Orthorhombic HfWTi2Si4 from first principles

This crystal was built from TaWTi2Si4 (Pmm2; itself made from TiSi by substitution) by replacing Ta by Hf.

Method
r2SCAN: meta-GGA DFT (our DFT code), gave the structure
HSE06: hybrid DFT (our DFT code), at the r2SCAN geometry
PBEsol: plane-wave DFT (our DFT code), relaxed for itself
SevenNet-l3i5: machine-learned potential, relaxed for itself

Computing times, on virtual CPUs of a shared AMD EPYC server
Method | k-points | One run
r2SCAN (our DFT code) | 12×5×8 | 2 min on 1 CPU
r2SCAN (VASP) | 12×5×8 | not given
PBEsol (our DFT code) | 12×5×8 | 76 s on 1 CPU
MS-PBEl (VASP) | 12×5×8 | not given
MS2 (VASP) | 12×5×8 | not given
HSE06 (our DFT code) | 10×4×7 | 96 s on 4 CPUs
HISS (our DFT code) | 10×4×7 | 1.7 min on 4 CPUs
SevenNet-l3i5 | n/a | under 1 s on 1 CPU
PBEsol+DMFT (w2dynamics) | 12×8×4 | not given
One run is the wall time to compute the 8-atom cell from scratch, at fixed geometry with those k-points, plus any analysis of its bands, orbitals and charges, which differs between methods. DMFT's k-points and times are for primitive cells, which can have fewer atoms, and one run covers its bands and all the iterations of its loop.

A machine-learned potential finds that this structure, once disturbed, distorts and gains at least 38 meV per atom. HSE06 tends to make a metal's bands too wide and its moments too large, so a GGA is often nearer to measurement. The density of states is a broadened average over interpolated bands, and can be 20% or more from the value at the Fermi level itself.

Structure
data_HfWTi2Si4
_symmetry_space_group_name_H-M 'Pmm2'
_symmetry_Int_Tables_number 25
_cell_length_a 3.087
_cell_length_b 8.148
_cell_length_c 4.953
_cell_angle_alpha 90
_cell_angle_beta 90
_cell_angle_gamma 90
loop_
_atom_site_label
_atom_site_fract_x
_atom_site_fract_y
_atom_site_fract_z
Si1 0 0.242 0.6406
Si2 0.5 0.254 0.1083
Ti1 0.5 0 0.472
Ti2 0 0 0.9852
Hf1 0.5 0.5 0.476
W1 0 0.5 0.975

Stability
At 0 K, PBEsol finds no imaginary vibration at the zone centre, though SevenNet-l3i5 finds it unstable, with imaginary vibration in a supercell of 64 atoms (down to 50i cm⁻¹).

Properties
Property | r2SCAN | HSE06 | PBEsol | SevenNet-l3i5
Formation energy (eV/atom) | −0.308 | n/a | −0.413 | −0.433
Volume per atom (Å³) | 15.57 | n/a | 15.29 | 15.74
Bulk modulus (GPa) | n/a | n/a | 158 | 139
Density of states at E_F (states/eV per atom) | 0.50 | 0.37 | 0.53 | n/a
Shear modulus (GPa) | n/a | n/a | 73 | 63
Debye temperature from elasticity (K) | n/a | n/a | 412 | 384
Highest phonon at Γ (cm⁻¹) | n/a | n/a | 417 | 408

It has no band gap in r2SCAN. It has none in HSE06 or HISS either. Dynamical mean-field theory (PBEsol+DMFT in w2dynamics; U = 3.7 eV and J = 0.57 eV on Ti d) describes the paramagnet at 600 K. Such results depend on U and J. The paramagnet is a Fermi liquid. It has a mass enhancement of 1.1 and no large unscreened d moment.